Relaxed structures: WMn2Sn

Films of WMn2Sn with (110) faces were cut to different thicknesses. Each has the bulk's composition, and bare surfaces. The in-plane lattice was held at the bulk's, and all atoms relaxed.

WMn2Sn (Fm-3m), relaxed in PBE (GPAW):
{"group": "Fm-3m", "cell": {"a": 6.094}, "sites": [["Mn", "8c", 0.25, 0.25, 0.25], ["Sn", "4b", 0, 0, 0.5], ["W", "4a", 0, 0, 0]]}

The (110) surface of WMn2Sn (Fm-3m), 4.3 Å film, relaxed in PBE (GPAW) (doubtful):
8
Lattice="4.3094 0 0 0 6.0943 0 0 0 15.1547" pbc="T T F"
Sn 2.155 0 6.053
Mn 0 1.595 6.666
Mn 0 4.5 6.666
W 2.155 3.047 6.754
W 0 0 8.401
Mn 2.155 1.452 8.489
Mn 2.155 4.642 8.489
Sn 0 3.047 9.102

The (110) surface of WMn2Sn (Fm-3m), 6.5 Å film, relaxed in PBE (GPAW) (doubtful):
12
Lattice="4.3094 0 0 0 6.0943 0 0 0 17.3094" pbc="T T F"
Sn 2.155 0 6.107
Mn 0 1.5 6.606
Mn 0 4.595 6.606
W 2.155 3.047 6.67
W 0 0 8.655
Mn 2.155 1.49 8.655
Sn 0 3.047 8.655
Mn 2.155 4.604 8.655
W 2.155 3.047 10.64
Mn 0 1.5 10.703
Mn 0 4.595 10.703
Sn 2.155 0 11.202

The (110) surface of WMn2Sn (Fm-3m), 8.6 Å film, relaxed in PBE (GPAW) (doubtful):
16
Lattice="4.3094 0 0 0 6.0943 0 0 0 19.464" pbc="T T F"
Sn 2.155 0 6.067
Mn 0 1.509 6.632
Mn 0 4.585 6.632
W 2.155 3.047 6.667
W 0 0 8.54
Mn 2.155 1.506 8.549
Mn 2.155 4.588 8.549
Sn 0 3.047 8.755
Sn 2.155 0 10.709
Mn 0 1.541 10.915
W 2.155 3.047 10.924
Mn 0 4.553 10.915
W 0 0 12.797
Mn 2.155 1.538 12.832
Mn 2.155 4.556 12.832
Sn 0 3.047 13.397
